Cs3TlGa2O6 (C2/m)

Cs3TlGa2O6 was derived from CsTlO2 (R-3m) by replacing 66.7% of the Tl by Ga in an ordered pattern.

How was it computed?
HSE06: hybrid DFT (VASP), gave the structure
G0W0@HSE06: many-body GW (VASP), at the HSE06 geometry
r2SCAN: meta-GGA DFT (VASP), relaxed for itself

Computing times, on virtual CPUs of a shared AMD EPYC server
Method | k-points | One run
HSE06 (VASP) | 2×2×2 | 6.7 min on 4 CPUs
r2SCAN (VASP) | 5×5×4 | 3.3 min on 4 CPUs
G0W0@HSE06 (VASP) | 3×3×2 | 56 min on 16 CPUs
evGW@r2SCAN (VASP) | 2×2×2 | 12 min on 16 CPUs
One run is the wall time to compute the 12-atom cell from scratch, at fixed geometry with those k-points, plus any analysis of its bands, orbitals and charges, which differs between methods. Semilocal runs correct the energies, forces and stresses of HSE06 (VASP) for a coarse k-mesh, and a single run's time leaves them out.

The G0W0@HSE06 gap is rough, as its basis and k-mesh aren't fully converged. Spin-orbit coupling is left out of the properties listed below, though the crystal holds Tl. The HSE06 k-mesh is coarse, which can put its gap about 0.1 eV off.

Where are the atoms?
The crystal is monoclinic, C2/m (No. 12), with a = 5.731 Å, b = 9.932 Å, c = 6.893 Å, β = 106.1°. Its sites are O 4i (0.192, 0, 0.655), 8j (0.267, 0.180, 0.343); Cs 2a (0, 0, 0), 4g (0, 0.334, 0); Ga 4h (0, 0.167, 1/2); Tl 2d (0, 1/2, 1/2).

What is known of its stability?
At 0 K, PBEsol in the program VASP finds no imaginary vibration at the zone centre, though the machine-learned potential SevenNet-0 finds it unstable, with imaginary vibration at the zone centre (down to 32i cm⁻¹). Its HSE06 energy of mixing from CsTlO2 and CsGaO2 in the R-3m structure is +13 meV/atom.

What does the calculation predict?
Property | Method and value
Band gap (eV) | HSE06 gives 3.05, G0W0@HSE06 gives 3.44, r2SCAN gives 2.07
Formation energy (eV/atom) | HSE06 gives −1.222, r2SCAN gives −1.407
Volume per atom (Å³) | HSE06 gives 15.71, r2SCAN gives 15.91
Bulk modulus (GPa) | HSE06 gives 101, r2SCAN gives 100

In HSE06 the gap is indirect; the valence edge is mainly O p. evGW@r2SCAN tends to overestimate gaps. The self-consistent evGW@r2SCAN in the program VASP gives a band gap of 3.40 eV.